Relaxed structures: HgIn

Biaxial strain was applied to HgIn in the (0001) plane. Positive strain is tensile. The atoms and the rest of the lattice relaxed, so that the only stress is the imposed one.

HgIn (R-3m), relaxed in r2SCAN (doubtful: the k-mesh, or the interpolation on it, may be too coarse):
{"group": "R-3m", "cell": {"a": 3.688, "c": 13.069}, "sites": [["Hg", "3a", 0, 0, 0], ["In", "3b", 0, 0, 0.5]]}

HgIn (R-3m), relaxed in PBEsol:
{"group": "R-3m", "cell": {"a": 3.597, "c": 13.123}, "sites": [["Hg", "3a", 0, 0, 0], ["In", "3b", 0, 0, 0.5]]}

HgIn (R-3m), relaxed in r2SCAN+SOC:
{"group": "R-3m", "cell": {"a": 3.69, "c": 12.837}, "sites": [["Hg", "3a", 0, 0, 0], ["In", "3b", 0, 0, 0.5]]}

HgIn (R-3m), -2.4% biaxial strain in the (0001) plane, relaxed in r2SCAN (doubtful: the k-mesh, or the interpolation on it, may be too coarse):
{"group": "R-3m", "cell": {"a": 3.6, "c": 13.315}, "sites": [["Hg", "3a", 0, 0, 0], ["In", "3b", 0, 0, 0.5]]}

HgIn (R-3m), -2.4% biaxial strain in the (0001) plane, relaxed in PBEsol:
{"group": "R-3m", "cell": {"a": 3.511, "c": 13.371}, "sites": [["Hg", "3a", 0, 0, 0], ["In", "3b", 0, 0, 0.5]]}

HgIn (R-3m), -2.4% biaxial strain in the (0001) plane, relaxed in r2SCAN+SOC:
{"group": "R-3m", "cell": {"a": 3.602, "c": 13.103}, "sites": [["Hg", "3a", 0, 0, 0], ["In", "3b", 0, 0, 0.5]]}

HgIn (R-3m), -1.2% biaxial strain in the (0001) plane, relaxed in r2SCAN (doubtful: the k-mesh, or the interpolation on it, may be too coarse):
{"group": "R-3m", "cell": {"a": 3.644, "c": 13.197}, "sites": [["Hg", "3a", 0, 0, 0], ["In", "3b", 0, 0, 0.5]]}

HgIn (R-3m), -1.2% biaxial strain in the (0001) plane, relaxed in PBEsol:
{"group": "R-3m", "cell": {"a": 3.554, "c": 13.241}, "sites": [["Hg", "3a", 0, 0, 0], ["In", "3b", 0, 0, 0.5]]}

HgIn (R-3m), -1.2% biaxial strain in the (0001) plane, relaxed in r2SCAN+SOC:
{"group": "R-3m", "cell": {"a": 3.646, "c": 12.976}, "sites": [["Hg", "3a", 0, 0, 0], ["In", "3b", 0, 0, 0.5]]}

HgIn (R-3m), +1.2% biaxial strain in the (0001) plane, relaxed in r2SCAN (doubtful: the k-mesh, or the interpolation on it, may be too coarse):
{"group": "R-3m", "cell": {"a": 3.732, "c": 12.903}, "sites": [["Hg", "3a", 0, 0, 0], ["In", "3b", 0, 0, 0.5]]}

HgIn (R-3m), +1.2% biaxial strain in the (0001) plane, relaxed in PBEsol:
{"group": "R-3m", "cell": {"a": 3.64, "c": 13.003}, "sites": [["Hg", "3a", 0, 0, 0], ["In", "3b", 0, 0, 0.5]]}

HgIn (R-3m), +1.2% biaxial strain in the (0001) plane, relaxed in r2SCAN+SOC:
{"group": "R-3m", "cell": {"a": 3.734, "c": 12.647}, "sites": [["Hg", "3a", 0, 0, 0], ["In", "3b", 0, 0, 0.5]]}

HgIn (R-3m), +2.4% biaxial strain in the (0001) plane, relaxed in r2SCAN (doubtful: the k-mesh, or the interpolation on it, may be too coarse):
{"group": "R-3m", "cell": {"a": 3.777, "c": 12.697}, "sites": [["Hg", "3a", 0, 0, 0], ["In", "3b", 0, 0, 0.5]]}

HgIn (R-3m), +2.4% biaxial strain in the (0001) plane, relaxed in PBEsol:
{"group": "R-3m", "cell": {"a": 3.683, "c": 12.838}, "sites": [["Hg", "3a", 0, 0, 0], ["In", "3b", 0, 0, 0.5]]}

HgIn (R-3m), +2.4% biaxial strain in the (0001) plane, relaxed in r2SCAN+SOC:
{"group": "R-3m", "cell": {"a": 3.779, "c": 12.427}, "sites": [["Hg", "3a", 0, 0, 0], ["In", "3b", 0, 0, 0.5]]}

HgIn (R-3m), +2.4% biaxial strain in the (0001) plane, other dimensions held, relaxed in r2SCAN (doubtful: the k-mesh, or the interpolation on it, may be too coarse):
{"group": "R-3m", "cell": {"a": 3.777, "c": 13.068}, "sites": [["Hg", "3a", 0, 0, 0], ["In", "3b", 0, 0, 0.5]]}

HgIn (R-3m), +2.4% biaxial strain in the (0001) plane, other dimensions held, relaxed in PBEsol:
{"group": "R-3m", "cell": {"a": 3.683, "c": 13.123}, "sites": [["Hg", "3a", 0, 0, 0], ["In", "3b", 0, 0, 0.5]]}

HgIn (R-3m), +2.4% biaxial strain in the (0001) plane, other dimensions held, relaxed in r2SCAN+SOC:
{"group": "R-3m", "cell": {"a": 3.779, "c": 12.838}, "sites": [["Hg", "3a", 0, 0, 0], ["In", "3b", 0, 0, 0.5]]}
